Relaxed structures: Ge3C

One point defect at a time was put into Ge3C: Ge-on-C antisite (site 1 of 2); Ge vacancy (site 2 of 6); Ge interstitial. The perfect cell has 32 atoms. Its lattice was held, and the atoms relaxed.

A neutral Ge-on-C antisite (site 1 of 2) in Ge3C (P3m1), 32-atom cell, relaxed in PBE (GPAW):
{"group": "P3m1", "cell": {"a": 7.321, "c": 12.234}, "sites": [["C", "1a", 0, 0, 0.8274], ["C", "3d", 0.3431, 0.1715, 0.6129], ["C", "3d", 0.5053, 0.0105, 0.8279], ["Ge", "1a", 0, 0, 0.6614], ["Ge", "1b", "1/3", "2/3", 0.0767], ["Ge", "1b", "1/3", "2/3", 0.4083], ["Ge", "1b", "1/3", "2/3", 0.6006], ["Ge", "1b", "1/3", "2/3", 0.8713], ["Ge", "1c", "2/3", "1/3", 0.1596], ["Ge", "1c", "2/3", "1/3", 0.3589], ["Ge", "3d", 0.1577, 0.3153, 0.355], ["Ge", "3d", 0.1638, 0.3277, 0.157], ["Ge", "3d", 0.3351, 0.1675, 0.0728], ["Ge", "3d", 0.3371, 0.1686, 0.8738], ["Ge", "3d", 0.3376, 0.1688, 0.4493], ["Ge", "3d", 0.5146, 0.0292, 0.6633]]}

A neutral Ge vacancy (site 2 of 6) in Ge3C (P3m1), 32-atom cell, relaxed in PBE (GPAW):
{"group": "P3m1", "cell": {"a": 7.321, "c": 12.234}, "sites": [["C", "1a", 0, 0, 0.6128], ["C", "1c", "2/3", "1/3", 0.8243], ["C", "3d", 0.1693, 0.3387, 0.8267], ["C", "3d", 0.5011, 0.0021, 0.6092], ["Ge", "1a", 0, 0, 0.4505], ["Ge", "1a", 0, 0, 0.8966], ["Ge", "1b", "1/3", "2/3", 0.153], ["Ge", "1b", "1/3", "2/3", 0.3543], ["Ge", "1c", "2/3", "1/3", 0.6602], ["Ge", "3d", 0.0061, 0.5031, 0.8736], ["Ge", "3d", 0.1662, 0.3324, 0.6634], ["Ge", "3d", 0.255, 0.1275, 0.1455], ["Ge", "3d", 0.33, 0.165, 0.3492], ["Ge", "3d", 0.5019, 0.0039, 0.4463], ["Ge", "3d", 0.5085, 0.0171, 0.0776]]}

A neutral Ge interstitial in Ge3C (P3m1), 32-atom cell, relaxed in PBE (GPAW):
33
Lattice="3.6607 -6.3405 0 -7.3214 0 0 0 0 -12.2338" pbc="T T T"
Ge -3.661 -0.047 -10.717
Ge 0 -0.01 -10.676
Ge -1.847 -3.212 -10.599
Ge 1.847 -3.212 -10.599
C 0 -4.3 -10.139
C -5.495 -1.069 -10.106
C -1.827 -1.069 -10.106
C -3.661 -4.265 -10.035
Ge 0 -4.304 -8.129
Ge -5.483 -1.076 -8.092
Ge -1.839 -1.076 -8.092
Ge -3.661 -4.233 -8.017
C -1.828 -3.176 -7.581
C 1.828 -3.176 -7.581
C -3.661 -0.07 -7.461
C 0 -0.038 -7.452
Ge -1.238 -3.051 -5.685
Ge 1.238 -3.051 -5.685
Ge -3.661 -6.164 -5.448
Ge -3.661 -0.36 -5.442
Ge -3.661 -2.845 -4.573
Ge -1.661 -5.11 -4.421
Ge 1.661 -5.11 -4.421
Ge -5.881 -1.362 -3.814
Ge -1.44 -1.362 -3.814
Ge -3.661 -2.122 -2.109
Ge -1.896 -5.301 -1.948
Ge 1.896 -5.301 -1.948
Ge 0 -2.415 -1.916
Ge -3.661 -0.006 -0.986
Ge 0 -0.211 -0.927
Ge -5.362 -3.218 -0.807
Ge -1.96 -3.218 -0.807
